Tetragonal CaPd2Sn2 from first principles

This crystal was derived from CaAg2Ge2 (I4/mmm) by replacing Ge by Sn, then replacing Ag by Pd.

How was it computed?
We optimised the atoms and lattice with plane-wave PBEsol in GPAW, keeping the symmetry. We then ran the hybrid HSE06 (VASP) on the result. For comparison we relaxed it with the machine-learned potential PET-OMat-S.

Computing times, on virtual CPUs of a shared Intel Xeon server
Method | k-points | One run
PBEsol (GPAW) | 10×10×10 | 2.6 min on 8 CPUs
r2SCAN (VASP) | 10×10×10 | not given
HSE06 (VASP) | 8×8×8 | not given
PET-OMat-S | n/a | under 1 s on 1 CPU
PBEsol+DMFT (w2dynamics) | 8×8×8 | not given
One run is the wall time to compute the 5-atom cell from scratch, at fixed geometry with those k-points, plus any analysis of its bands, orbitals and charges, which differs between methods. HSE06 (VASP) takes its exact exchange from every second k-point along each axis. DMFT's k-points and times are for primitive cells, which can have fewer atoms, and one run covers its bands and all the iterations of its loop.

A machine-learned potential finds that this structure, once disturbed, distorts and gains at least 28 meV per atom. HSE06 tends to make a metal's bands too wide and its moments too large, so a GGA is often nearer to measurement. The density of states is a broadened average over interpolated bands, and can be 20% or more from the value at the Fermi level itself.

What does the calculation predict?
Property | PBEsol | HSE06 | PET-OMat-S
Formation energy (eV/atom) | −0.660 | n/a | −0.636
Volume per atom (Å³) | 22.35 | n/a | 23.64
Density of states at E_F (states/eV per atom) | 0.51 | 0.42 | n/a

It has no band gap in PBEsol, and the states at the Fermi level are mainly Pd d and Sn p. It has none in HSE06 either. Dynamical mean-field theory (PBEsol+DMFT in w2dynamics; U = 5.1 eV and J = 0.7 eV on Pd d) describes the paramagnet at 600 K. Such results depend on U and J. The paramagnet is a Fermi liquid. It has a mass enhancement of 1.0 and no large unscreened d moment.

What is known of its stability?
At 0 K, PET-OMat-S finds it unstable, with imaginary vibration at the zone centre (down to 33i cm⁻¹).

Where are the atoms?
The crystal is tetragonal (I4/mmm). Its primitive cell in POSCAR format:
CaPd2Sn2
1.0
2.2794 2.2794 5.378
2.2793 -2.2793 5.378
4.5586 0.0001 0
Ca Sn Pd
1 2 2
Direct
0 0 0
0.3691 0.3691 0.6309
0.6309 0.6309 0.3691
0.25 0.25 0.25
0.75 0.75 0.75